Relaxed structures: HfCuGe2

Films of HfCuGe2 with (100) faces were cut to different thicknesses. Each has the bulk's composition, and bare surfaces. The in-plane lattice was held at the bulk's, and all atoms relaxed.

HfCuGe2 (P4/nmm), relaxed in r2SCAN:
{"group": "P4/nmm", "origin": 2, "cell": {"a": 3.768, "c": 9.089}, "sites": [["Cu", "2a", 0.25, 0.75, 0], ["Ge", "2b", 0.25, 0.75, 0.5], ["Ge", "2c", 0.25, 0.25, 0.1743], ["Hf", "2c", 0.25, 0.25, 0.7372]]}

HfCuGe2 (P4/nmm), relaxed in PBEsol:
{"group": "P4/nmm", "origin": 2, "cell": {"a": 3.756, "c": 8.964}, "sites": [["Cu", "2a", 0.25, 0.75, 0], ["Ge", "2b", 0.25, 0.75, 0.5], ["Ge", "2c", 0.25, 0.25, 0.1772], ["Hf", "2c", 0.25, 0.25, 0.7382]]}

The (100) surface of HfCuGe2 (P4/nmm), 3.8 Å film, relaxed in r2SCAN:
8
Lattice="3.7676 0 0 0 9.09 0 0 0 14.8783" pbc="T T F"
Ge 0 0.475 6.036
Cu 1.884 8.218 6.324
Ge 1.884 4.991 6.698
Hf 1.884 2.174 7.061
Hf 0 6.916 7.818
Ge 0 4.099 8.18
Cu 0 0.872 8.554
Ge 1.884 8.615 8.843

The (100) surface of HfCuGe2 (P4/nmm), 3.8 Å film, relaxed in PBEsol:
8
Lattice="3.756 0 0 0 8.9638 0 0 0 14.8783" pbc="T T F"
Ge 0 0.342 6.055
Cu 1.878 7.921 6.363
Ge 1.878 5.01 6.741
Hf 1.878 2.126 6.93
Hf 0 6.838 7.948
Ge 0 3.954 8.137
Cu 0 1.043 8.516
Ge 1.878 8.622 8.823

The (100) surface of HfCuGe2 (P4/nmm), 5.6 Å film, relaxed in r2SCAN:
12
Lattice="3.7676 0 0 0 9.09 0 0 0 16.7566" pbc="T T F"
Ge 0 1.413 6.533
Ge 1.884 4.762 6.468
Hf 0 6.829 6.524
Cu 1.884 9.01 6.542
Hf 1.884 2.546 8.378
Ge 0 4.636 8.378
Ge 1.884 7.24 8.378
Cu 0 8.957 8.378
Ge 0 1.413 10.223
Hf 0 6.829 10.232
Cu 1.884 9.01 10.215
Ge 1.884 4.762 10.289

The (100) surface of HfCuGe2 (P4/nmm), 5.6 Å film, relaxed in PBEsol:
12
Lattice="3.756 0 0 0 8.9638 0 0 0 16.7566" pbc="T T F"
Ge 0 1.436 6.503
Ge 1.878 4.657 6.471
Hf 0 6.741 6.535
Cu 1.878 8.896 6.541
Hf 1.878 2.455 8.378
Ge 0 4.553 8.378
Ge 1.878 7.13 8.378
Cu 0 8.872 8.378
Hf 0 6.741 10.222
Cu 1.878 8.896 10.216
Ge 0 1.436 10.253
Ge 1.878 4.657 10.286

The (100) surface of HfCuGe2 (P4/nmm), 7.5 Å film, relaxed in r2SCAN:
16
Lattice="3.7676 0 0 0 9.09 0 0 0 18.635" pbc="T T F"
Ge 0 1.145 6.323
Ge 1.884 4.64 6.479
Hf 0 6.797 6.709
Cu 1.884 8.903 6.673
Hf 1.884 2.392 8.132
Ge 0 4.566 8.283
Ge 1.884 7.325 8.543
Cu 0 9.031 8.468
Ge 0 1.765 10.091
Cu 1.884 0.059 10.167
Ge 1.884 4.524 10.352
Hf 0 6.698 10.503
Hf 1.884 2.293 11.926
Cu 0 0.187 11.962
Ge 0 4.45 12.156
Ge 1.884 7.945 12.312

The (100) surface of HfCuGe2 (P4/nmm), 7.5 Å film, relaxed in PBEsol:
16
Lattice="3.756 0 0 0 8.9638 0 0 0 18.635" pbc="T T F"
Ge 0 1.201 6.323
Ge 1.878 4.564 6.481
Hf 0 6.717 6.687
Cu 1.878 8.796 6.651
Hf 1.878 2.343 8.161
Ge 0 4.506 8.301
Ge 1.878 7.205 8.525
Cu 0 8.917 8.452
Ge 0 1.759 10.11
Cu 1.878 0.046 10.183
Ge 1.878 4.458 10.334
Hf 0 6.621 10.474
Hf 1.878 2.247 11.948
Cu 0 0.168 11.984
Ge 0 4.4 12.154
Ge 1.878 7.762 12.312

The (100) surface of HfCuGe2 (P4/nmm), 9.4 Å film, relaxed in r2SCAN:
20
Lattice="3.7676 0 0 0 9.09 0 0 0 20.5133" pbc="T T F"
Ge 0 1.234 6.38
Ge 1.884 4.692 6.45
Hf 0 6.826 6.643
Cu 1.884 8.965 6.556
Hf 1.884 2.427 8.221
Ge 0 4.57 8.259
Ge 1.884 7.481 8.439
Cu 0 0.051 8.543
Cu 1.884 0.095 10.257
Ge 0 1.775 10.257
Ge 1.884 4.534 10.257
Hf 0 6.689 10.257
Cu 0 0.051 11.97
Ge 1.884 7.481 12.075
Hf 1.884 2.427 12.292
Ge 0 4.57 12.254
Hf 0 6.826 13.87
Cu 1.884 8.965 13.957
Ge 0 1.234 14.133
Ge 1.884 4.692 14.064

The (100) surface of HfCuGe2 (P4/nmm), 9.4 Å film, relaxed in PBEsol:
20
Lattice="3.756 0 0 0 8.9638 0 0 0 20.5133" pbc="T T F"
Ge 0 1.283 6.386
Ge 1.878 4.61 6.458
Hf 0 6.738 6.631
Cu 1.878 8.854 6.563
Hf 1.878 2.376 8.25
Ge 0 4.504 8.276
Ge 1.878 7.338 8.432
Cu 0 0.042 8.521
Cu 1.878 0.074 10.257
Ge 0 1.749 10.257
Ge 1.878 4.473 10.257
Hf 0 6.611 10.257
Cu 0 0.042 11.992
Ge 1.878 7.338 12.082
Ge 0 4.504 12.237
Hf 1.878 2.376 12.264
Hf 0 6.738 13.882
Cu 1.878 8.854 13.95
Ge 0 1.283 14.127
Ge 1.878 4.61 14.055
